Monoclinic V2Ga3 from first principles

V2Ga3 was derived from V2Al3 (C2/m) by replacing Al by Ga.

Our DFT code relaxed the cell in r2SCAN, with our DFT code's soft PAW datasets, plane waves to 500 eV, Gaussian smearing of 0.1 eV. A copy was also relaxed with the hybrid HSE06 (our DFT code), PBEsol (our DFT code) and the hybrid HSE12 (our DFT code).

Computing times, on virtual CPUs of a shared AMD EPYC server
Method | k-points | One run
r2SCAN (our DFT code) | 11×11×11 | 87 s on 1 CPU
PBEsol (our DFT code) | 11×11×11 | 61 s on 1 CPU
TASK (VASP) | 11×11×11 | not given
HSE06 (our DFT code) | 9×9×9 | 44 s on 6 CPUs
HSE12 (our DFT code) | 9×9×9 | 46 s on 6 CPUs
PBEsol+DMFT (w2dynamics) | 12×12×12 | not given
One run is the wall time to compute the 5-atom cell from scratch, at fixed geometry with those k-points, plus any analysis of its bands, orbitals and charges, which differs between methods. DMFT's k-points and times are for primitive cells, which can have fewer atoms, and one run covers its bands and all the iterations of its loop.

HSE06 tends to make a metal's bands too wide and its moments too large, so a GGA is often nearer to measurement. HSE12 tends to make a metal's bands too wide and its moments too large, so a GGA is often nearer to measurement. HSE12 is a refit of the screened hybrid HSE06, with more exact exchange. The density of states is a broadened average over interpolated bands, and can be 20% or more from the value at the Fermi level itself.

data_V2Ga3
_symmetry_space_group_name_H-M 'C2/m'
_symmetry_Int_Tables_number 12
_cell_length_a 9.07
_cell_length_b 3.399
_cell_length_c 6.312
_cell_angle_alpha 90
_cell_angle_beta 132.87
_cell_angle_gamma 90
loop_
_atom_site_label
_atom_site_fract_x
_atom_site_fract_y
_atom_site_fract_z
Ga1 0 0 0
Ga2 0.1861 0 0.7784
V1 0.6073 0 0.3858

Property | r2SCAN | HSE06 | PBEsol | HSE12
Formation energy (eV/atom) | −0.188 | −0.235 | −0.194 | n/a
Volume per atom (Å³) | 14.26 | 14.28 | 14.08 | 14.18
Bulk modulus (GPa) | n/a | 138 | 138 | n/a
Density of states at E_F (states/eV per atom) | 0.37 | 0.24 | 0.44 | 0.21
Shear modulus (GPa) | n/a | 85 | 78 | n/a
Debye temperature from elasticity (K) | n/a | 467 | 447 | n/a
Highest phonon at Γ (cm⁻¹) | 285 | 296 | 284 | 305

It has no band gap in r2SCAN, and the states at the Fermi level are mainly V d. It has none in HSE06 or HSE12 either. The machine-learned potential SevenNet-l3i5 has no result, as it relaxes the crystal to another structure. Dynamical mean-field theory (PBEsol+DMFT in w2dynamics; U = 4.9 eV and J = 0.64 eV on V d) describes the paramagnet at 600 K. Such results depend on U and J. The paramagnet is a Fermi liquid. It has a mass enhancement of 1.3 and no large unscreened d moment.

At 0 K, r2SCAN finds no imaginary vibration at the zone centre.